Relaxed structures: Ge3C2S2

In Ge3C2S2, one S atom in 8 (3-fold site) was replaced by Cl, As or Sb. All runs used one cell of 28 atoms, in which the atoms and the lattice relaxed.

Ge3C2S2 (P3), relaxed in PBEsol (GPAW):
{"group": "P3", "cell": {"a": 9.592, "c": 3.314}, "sites": [["C", "1b", "1/3", "2/3", 0.8189], ["C", "3d", 0.0332, 0.3851, 0.3159], ["Ge", "3d", 0.1262, 0.4852, 0.816], ["Ge", "3d", 0.3882, 0.1788, 0.3201], ["S", "1c", "2/3", "1/3", 0.419], ["S", "3d", 0.2924, 0.2633, 0.8216]]}

Cl substituting for S (3-fold site) in Ge3C2S2 (P3), 1 in 8, relaxed in r2SCAN (VASP):
{"group": "P3", "cell": {"a": 9.867, "c": 6.609}, "sites": [["C", "1c", "2/3", "1/3", 0.0881], ["C", "1c", "2/3", "1/3", 0.586], ["C", "3d", 0.3934, 0.0474, 0.8371], ["C", "3d", 0.4001, 0.0387, 0.3372], ["Cl", "1b", "1/3", "2/3", 0.8371], ["Ge", "3d", 0.151, 0.3666, 0.8373], ["Ge", "3d", 0.1652, 0.3918, 0.3373], ["Ge", "3d", 0.4881, 0.1372, 0.0882], ["Ge", "3d", 0.4882, 0.1372, 0.586], ["S", "1b", "1/3", "2/3", 0.3372], ["S", "3d", 0.0497, 0.762, 0.5832], ["S", "3d", 0.0497, 0.762, 0.0913]]}

Cl substituting for S (3-fold site) in Ge3C2S2 (P3), 1 in 8, relaxed in PBEsol (GPAW):
{"group": "P3", "cell": {"a": 9.693, "c": 6.616}, "sites": [["C", "1c", "2/3", "1/3", 0.4143], ["C", "1c", "2/3", "1/3", 0.9116], ["C", "3d", 0.3671, 0.0541, 0.6628], ["C", "3d", 0.3773, 0.0461, 0.1628], ["Cl", "1a", 0, 0, 0.1627], ["Ge", "3d", 0.1223, 0.2797, 0.6628], ["Ge", "3d", 0.1316, 0.3013, 0.1628], ["Ge", "3d", 0.466, 0.1474, 0.4135], ["Ge", "3d", 0.466, 0.1474, 0.9121], ["S", "1a", 0, 0, 0.6627], ["S", "3d", 0.0771, 0.6949, 0.4169], ["S", "3d", 0.0771, 0.6949, 0.9087]]}

As substituting for S (3-fold site) in Ge3C2S2 (P3), 1 in 8, relaxed in r2SCAN (VASP):
{"group": "P3", "cell": {"a": 9.77, "c": 6.601}, "sites": [["As", "1a", 0, 0, 0.2414], ["C", "1c", "2/3", "1/3", 0.412], ["C", "1c", "2/3", "1/3", 0.9012], ["C", "3d", 0.3674, 0.0646, 0.6563], ["C", "3d", 0.3743, 0.0596, 0.156], ["Ge", "3d", 0.1097, 0.2713, 0.1561], ["Ge", "3d", 0.1128, 0.2749, 0.6597], ["Ge", "3d", 0.4629, 0.1525, 0.406], ["Ge", "3d", 0.4633, 0.1526, 0.9064], ["S", "1a", 0, 0, 0.7273], ["S", "3d", 0.0951, 0.7161, 0.4104], ["S", "3d", 0.0969, 0.7144, 0.908]]}

As substituting for S (3-fold site) in Ge3C2S2 (P3), 1 in 8, relaxed in PBEsol (GPAW):
{"group": "P3", "cell": {"a": 9.594, "c": 6.615}, "sites": [["As", "1a", 0, 0, 0.2576], ["C", "1c", "2/3", "1/3", 0.4113], ["C", "1c", "2/3", "1/3", 0.8988], ["C", "3d", 0.3628, 0.0528, 0.6545], ["C", "3d", 0.3707, 0.0473, 0.1543], ["Ge", "3d", 0.1228, 0.2744, 0.1556], ["Ge", "3d", 0.1254, 0.2765, 0.6585], ["Ge", "3d", 0.456, 0.1503, 0.4041], ["Ge", "3d", 0.4564, 0.1503, 0.9048], ["S", "1a", 0, 0, 0.7431], ["S", "3d", 0.075, 0.6955, 0.4101], ["S", "3d", 0.0762, 0.6943, 0.9074]]}

Sb substituting for S (3-fold site) in Ge3C2S2 (P3), 1 in 8, relaxed in r2SCAN (VASP):
{"group": "P3", "cell": {"a": 9.909, "c": 6.59}, "sites": [["C", "1c", "2/3", "1/3", 0.0955], ["C", "1c", "2/3", "1/3", 0.5876], ["C", "3d", 0.3914, 0.0509, 0.8422], ["C", "3d", 0.4018, 0.0372, 0.3418], ["Ge", "3d", 0.1552, 0.3746, 0.8441], ["Ge", "3d", 0.1629, 0.3865, 0.3384], ["Ge", "3d", 0.4862, 0.1366, 0.5919], ["Ge", "3d", 0.4864, 0.1369, 0.092], ["S", "1b", "1/3", "2/3", 0.2852], ["S", "3d", 0.0491, 0.7762, 0.0953], ["S", "3d", 0.052, 0.7719, 0.5853], ["Sb", "1b", "1/3", "2/3", 0.7801]]}

Sb substituting for S (3-fold site) in Ge3C2S2 (P3), 1 in 8, relaxed in PBEsol (GPAW):
{"group": "P3", "cell": {"a": 9.708, "c": 6.609}, "sites": [["C", "1c", "2/3", "1/3", 0.0985], ["C", "1c", "2/3", "1/3", 0.5892], ["C", "3d", 0.378, 0.046, 0.8445], ["C", "3d", 0.3903, 0.0315, 0.3442], ["Ge", "3d", 0.1681, 0.3726, 0.8461], ["Ge", "3d", 0.1763, 0.3869, 0.3399], ["Ge", "3d", 0.4791, 0.1319, 0.0943], ["Ge", "3d", 0.4794, 0.1311, 0.5946], ["S", "1b", "1/3", "2/3", 0.2582], ["S", "3d", 0.028, 0.7574, 0.0977], ["S", "3d", 0.0312, 0.7527, 0.5856], ["Sb", "1b", "1/3", "2/3", 0.7546]]}
